Trigonal Y4Ag2ZnGa from first principles

This crystal was derived from Y4Cu2ZnGa (R-3m) by replacing Cu by Ag.

How was it computed?
The DFT code relaxed the cell in r2SCAN, with the DFT code's soft PAW datasets, plane waves to 500 eV, Gaussian smearing of 0.1 eV. A copy was also relaxed with the hybrid HSE06, PBEsol and the machine-learned potential PET-OMat-S.

Computing times, on virtual CPUs of a shared AMD EPYC server
Method | k-points | One run
r2SCAN | 10×10×10 | 2 min on 1 CPU
PBEsol | 10×10×10 | 84 s on 1 CPU
r2SCAN+rVV10 | 10×10×10 | 61 s on 2 CPUs
HSE06 | 8×8×8 | 36 s on 16 CPUs
HSEsol | 8×8×8 | 45 s on 16 CPUs
PET-OMat-S | n/a | under 1 s on 1 CPU
One run is the wall time to compute the 8-atom cell from scratch, at fixed geometry with those k-points, plus any analysis of its bands, orbitals and charges, which differs between methods.

HSE06 tends to make a metal's bands too wide and its moments too large, so a GGA is often nearer to measurement. The density of states is a broadened average over interpolated bands, and can be 20% or more from the value at the Fermi level itself.

What does the calculation predict?
Property | r2SCAN | HSE06 | PBEsol | PET-OMat-S
Formation energy (eV/atom) | −0.449 | −0.456 | −0.417 | −0.423
Volume per atom (Å³) | 23.41 | 23.77 | 22.62 | 23.70
Bulk modulus (GPa) | 70 | n/a | 73 | 62
Density of states at E_F (states/eV per atom) | 0.64 | 0.51 | 0.93 | n/a
Shear modulus (GPa) | 32 | n/a | 29 | 28
Debye temperature from elasticity (K) | 264 | n/a | 252 | 245
Highest phonon at Γ (cm⁻¹) | n/a | n/a | 152 | 145

It has no band gap in r2SCAN. It has none in HSE06 or HSEsol either.

What is known of its stability?
At 0 K, PBEsol finds no imaginary vibration at the zone centre.

Where are the atoms?
{"space_group": "R-3m (No. 166, hexagonal axes)", "abc_angstrom": [5.093, 5.093, 25.011], "angles": [90, 90, 120], "sites": [["Ag", "6c", 0, 0, 0.2525], ["Zn", "3a", 0, 0, 0], ["Ga", "3b", 0, 0, 0.5], ["Y", "6c", 0, 0, 0.125], ["Y", "6c", 0, 0, 0.375]]}